Ta2SeS4 (C2/m)

This crystal was derived from Ta2S5 (C2/m; itself made from V2O5 by substitution) by replacing 20% of the S by Se in an ordered pattern.

The geometry is from PBE+D3(BJ) (VASP, 450 eV cutoff) under symmetry constraints.

Computing times, on virtual CPUs of a shared server
Method | k-points | One run
PBE+D3(BJ) (VASP) | 11×7×11 | 2.7 min on 4 CPUs
One run is the wall time to compute the 7-atom cell from scratch, at fixed geometry with those k-points, plus any analysis of its bands, orbitals and charges, which differs between methods.

The density of states is a broadened average over interpolated bands, and can be 20% or more from the value at the Fermi level itself. The formation energy's elemental references include the S8 molecule.

The crystal is monoclinic, C2/m (No. 12), with a = 15.630 Å, b = 3.377 Å, c = 5.564 Å, β = 107.5°. Its sites are Se 2c (0, 0, 1/2); S 4i (0.5933, 0, 0.075), 4i (0.2887, 0, 0.279); Ta 4i (0.1452, 0, 0.386).

Property | PBE+D3(BJ)
Formation energy (eV/atom) | −0.849
Volume per atom (Å³) | 20.01
Density of states within 0.4 eV of E_F (states/eV per atom) | 0.33

It has no band gap in PBE+D3(BJ), and the states at the Fermi level are mainly Ta d and S p.